Relaxed structures: Cr3Pd2

Films of Cr3Pd2 with (110) faces were cut to different thicknesses. Each has the bulk's composition, and bare surfaces. The in-plane lattice was held at the bulk's, and all atoms relaxed.

Cr3Pd2 (I4/mmm), relaxed in PBEsol:
{"group": "I4/mmm", "cell": {"a": 2.751, "c": 16.694}, "sites": [["Cr", "2a", 0, 0, 0], ["Cr", "4e", 0, 0, 0.4168], ["Pd", "4e", 0, 0, 0.1889]]}

The (110) surface of Cr3Pd2 (I4/mmm), 3.9 Å film, relaxed in r2SCAN:
10
Lattice="3.9242 0 0 -1.9621 8.3501 0 0 0 14.9562" pbc="T T F"
Cr 1.962 0 6.473
Pd 1.962 3.117 6.491
Pd 0 5.233 6.491
Cr 0 1.33 6.751
Cr 1.962 7.02 6.751
Cr 1.962 1.33 8.205
Cr 0 7.02 8.205
Cr 0 0 8.483
Pd 0 3.117 8.465
Pd 1.962 5.233 8.465

The (110) surface of Cr3Pd2 (I4/mmm), 3.9 Å film, relaxed in PBEsol:
10
Lattice="3.8903 0 0 -1.9452 8.347 0 0 0 14.9562" pbc="T T F"
Cr 1.945 0 6.467
Pd 1.945 3.127 6.514
Pd 0 5.22 6.514
Cr 0 1.332 6.746
Cr 1.945 7.015 6.746
Cr 1.945 1.332 8.21
Cr 0 7.015 8.21
Pd 0 3.127 8.442
Pd 1.945 5.22 8.442
Cr 0 0 8.49

The (110) surface of Cr3Pd2 (I4/mmm), 5.9 Å film, spin-polarized, relaxed in r2SCAN (doubtful):
15
Lattice="3.9242 0 0 -1.9621 8.3501 0 0 0 16.9124" pbc="T T F"
Cr 1.962 0 6.27
Cr 0 1.566 6.343
Cr 1.962 6.784 6.343
Pd 1.962 3.208 6.423
Pd 0 5.143 6.423
Cr 0 0 8.456
Cr 1.962 1.457 8.456
Pd 0 3.204 8.456
Pd 1.962 5.146 8.456
Cr 0 6.893 8.456
Pd 1.962 3.208 10.489
Pd 0 5.143 10.489
Cr 1.962 0 10.643
Cr 0 1.566 10.569
Cr 1.962 6.784 10.569

The (110) surface of Cr3Pd2 (I4/mmm), 5.9 Å film, spin-polarized, relaxed in PBEsol (doubtful):
15
Lattice="3.8903 0 0 -1.9452 8.347 0 0 0 16.9124" pbc="T T F"
Cr 1.945 0 6.483
Pd 1.945 3.043 6.5
Pd 0 5.304 6.5
Cr 0 1.335 6.664
Cr 1.945 7.012 6.664
Cr 0 0 8.456
Cr 1.945 1.397 8.456
Pd 0 3.22 8.456
Pd 1.945 5.127 8.456
Cr 0 6.95 8.456
Cr 0 1.335 10.249
Cr 1.945 7.012 10.249
Cr 1.945 0 10.43
Pd 1.945 3.043 10.413
Pd 0 5.304 10.413

The (110) surface of Cr3Pd2 (I4/mmm), 7.8 Å film, relaxed in r2SCAN:
20
Lattice="3.9242 0 0 -1.9621 8.3501 0 0 0 18.8686" pbc="T T F"
Cr 1.962 0 6.488
Pd 1.962 3.087 6.453
Pd 0 5.263 6.453
Cr 0 1.321 6.723
Cr 1.962 7.029 6.723
Cr 1.962 1.387 8.303
Cr 0 6.963 8.303
Pd 0 3.174 8.436
Pd 1.962 5.176 8.436
Cr 0 0 8.483
Cr 1.962 0 10.386
Pd 1.962 3.174 10.432
Pd 0 5.176 10.432
Cr 0 1.387 10.565
Cr 1.962 6.963 10.565
Cr 1.962 1.321 12.146
Cr 0 7.029 12.146
Cr 0 0 12.381
Pd 0 3.087 12.416
Pd 1.962 5.263 12.416

The (110) surface of Cr3Pd2 (I4/mmm), 7.8 Å film, relaxed in PBEsol:
20
Lattice="3.8903 0 0 -1.9452 8.347 0 0 0 18.8686" pbc="T T F"
Cr 1.945 0 6.502
Pd 1.945 3.087 6.501
Pd 0 5.26 6.501
Cr 0 1.32 6.732
Cr 1.945 7.027 6.732
Cr 1.945 1.394 8.351
Pd 0 3.184 8.443
Pd 1.945 5.163 8.443
Cr 0 6.953 8.351
Cr 0 0 8.49
Cr 1.945 0 10.379
Pd 1.945 3.184 10.426
Pd 0 5.163 10.426
Cr 0 1.394 10.518
Cr 1.945 6.953 10.518
Cr 1.945 1.32 12.136
Cr 0 7.027 12.136
Cr 0 0 12.367
Pd 0 3.087 12.368
Pd 1.945 5.26 12.368
